Relaxed structures: Si4C3Ge

In Si4C3Ge, every Si atom was replaced by Sn or Pb. Each began in the structure of Si4C3Ge, and the atoms and the lattice relaxed within its symmetry.

Si4C3Ge (Amm2), relaxed in rev-vdW-DF2 (CP2K):
{"group": "Amm2", "cell": {"a": 3.219, "b": 6.706, "c": 9.513}, "sites": [["C", "2a", 0, 0, 0.9982], ["C", "4e", 0.5, 0.2472, 0.7511], ["Ge", "2a", 0, 0, 0.4928], ["Si", "2b", 0.5, 0, 0.1239], ["Si", "2b", 0.5, 0, 0.6565], ["Si", "4d", 0, 0.2227, 0.8632]]}

Sn4C3Ge (Amm2), relaxed in r2SCAN (VASP):
{"group": "Amm2", "cell": {"a": 3.739, "b": 7.587, "c": 10.725}, "sites": [["C", "2a", 0, 0, 0.9988], ["C", "4e", 0.5, 0.2486, 0.7508], ["Ge", "2a", 0, 0, 0.4965], ["Sn", "2b", 0.5, 0, 0.1242], ["Sn", "2b", 0.5, 0, 0.6469], ["Sn", "4d", 0, 0.2294, 0.866]]}

Sn4C3Ge (Amm2), relaxed in PBE (VASP):
{"group": "Amm2", "cell": {"a": 3.748, "b": 7.673, "c": 10.868}, "sites": [["C", "2a", 0, 0, 0.9991], ["C", "4e", 0.5, 0.2479, 0.7508], ["Ge", "2a", 0, 0, 0.4947], ["Sn", "2b", 0.5, 0, 0.1244], ["Sn", "2b", 0.5, 0, 0.6484], ["Sn", "4d", 0, 0.2274, 0.8659]]}

Sn4C3Ge (Amm2), relaxed in rev-vdW-DF2 (CP2K):
{"group": "Amm2", "cell": {"a": 3.796, "b": 7.7, "c": 10.895}, "sites": [["C", "2a", 0, 0, 0.9983], ["C", "4e", 0.5, 0.2472, 0.751], ["Ge", "2a", 0, 0, 0.4968], ["Sn", "2b", 0.5, 0, 0.124], ["Sn", "2b", 0.5, 0, 0.6459], ["Sn", "4d", 0, 0.2302, 0.8665]]}

Pb4C3Ge (Amm2), relaxed in r2SCAN (VASP):
{"group": "Amm2", "cell": {"a": 3.873, "b": 7.984, "c": 11.349}, "sites": [["C", "2a", 0, 0, 0.9981], ["C", "4e", 0.5, 0.2469, 0.7506], ["Ge", "2a", 0, 0, 0.4944], ["Pb", "2b", 0.5, 0, 0.1241], ["Pb", "2b", 0.5, 0, 0.6477], ["Pb", "4d", 0, 0.2283, 0.8673]]}

Pb4C3Ge (Amm2), relaxed in PBE (VASP):
{"group": "Amm2", "cell": {"a": 3.901, "b": 8.09, "c": 11.498}, "sites": [["C", "2a", 0, 0, 0.9978], ["C", "4e", 0.5, 0.2466, 0.7506], ["Ge", "2a", 0, 0, 0.4935], ["Pb", "2b", 0.5, 0, 0.1238], ["Pb", "2b", 0.5, 0, 0.6493], ["Pb", "4d", 0, 0.2269, 0.8672]]}

Pb4C3Ge (Amm2), relaxed in rev-vdW-DF2 (CP2K):
{"group": "Amm2", "cell": {"a": 3.948, "b": 8.14, "c": 11.579}, "sites": [["C", "2a", 0, 0, 0.9981], ["C", "4e", 0.5, 0.247, 0.7506], ["Ge", "2a", 0, 0, 0.4942], ["Pb", "2b", 0.5, 0, 0.1241], ["Pb", "2b", 0.5, 0, 0.6474], ["Pb", "4d", 0, 0.2286, 0.8674]]}
